Relaxed structures: Ti

In strained Ti, one Ti atom in 36 (14-fold site) was replaced by Sc or Hf. All runs used one cell of 36 atoms, in which the atoms and the lattice normal to the strained plane relaxed.

Sc substituting for Ti (14-fold site) in Ti (Cmmm), under +3% of biaxial strain in the (10-10) plane, 1 in 36, relaxed in PBE:
{"group": "Fmmm", "cell": {"a": 9.435, "b": 15.62, "c": 17.498}, "sites": [["Sc", "4a", 0, 0, 0], ["Ti", "4b", 0, 0, 0.5], ["Ti", "8e", 0.25, 0.25, 0], ["Ti", "8i", 0, 0, 0.1684], ["Ti", "8i", 0, 0, 0.3335], ["Ti", "16j", 0.25, 0.25, 0.1668], ["Ti", "16k", 0.25, 0.0835, 0.25], ["Ti", "16m", 0, 0.1667, 0.4163], ["Ti", "16m", 0, 0.1669, 0.2507], ["Ti", "16m", 0, 0.1688, 0.0851], ["Ti", "32p", 0.2474, 0.0841, 0.4152]]}

Hf substituting for Ti (14-fold site) in Ti (Cmmm), under +3% of biaxial strain in the (10-10) plane, 1 in 36, relaxed in PBE:
{"group": "Fmmm", "cell": {"a": 9.435, "b": 15.62, "c": 17.498}, "sites": [["Hf", "4a", 0, 0, 0], ["Ti", "4b", 0, 0, 0.5], ["Ti", "8e", 0.25, 0.25, 0], ["Ti", "8i", 0, 0, 0.1687], ["Ti", "8i", 0, 0, 0.3336], ["Ti", "16j", 0.25, 0.25, 0.1668], ["Ti", "16k", 0.25, 0.0834, 0.25], ["Ti", "16m", 0, 0.1667, 0.4165], ["Ti", "16m", 0, 0.167, 0.2507], ["Ti", "16m", 0, 0.1684, 0.0849], ["Ti", "32p", 0.2484, 0.0837, 0.4155]]}
